Relaxed structures: TaS2

In a sheet of TaS2, every Ta atom was replaced by Nb, Mo or W. Each began in the structure of TaS2, and the atoms and the in-plane lattice relaxed within its symmetry.

A sheet of MoS2, unstable to distortion according to a learned potential, relaxed in PBEsol (VASP):
3
Lattice="3.1146 0 0 -1.5573 2.6973 0 0 0 16.0473" pbc="T T F"
S 1.557 0.899 6.42
Mo 0 1.798 8.024
S 0 0 9.628

A sheet of WS2, unstable to distortion according to a learned potential, relaxed in PBEsol (VASP):
3
Lattice="3.14 0 0 -1.57 2.7193 0 0 0 16.0598" pbc="T T F"
S 1.57 0.906 6.435
W 0 1.813 8.03
S 0 0 9.625

A sheet of MoS2, held on the lattice of TaS2, relaxed in PBEsol (VASP):
3
Lattice="3.328 0 0 -1.664 2.8822 0 0 0 16.0903" pbc="T T F"
S 1.664 0.961 6.557
Mo 0 1.921 8.045
S 0 0 9.534
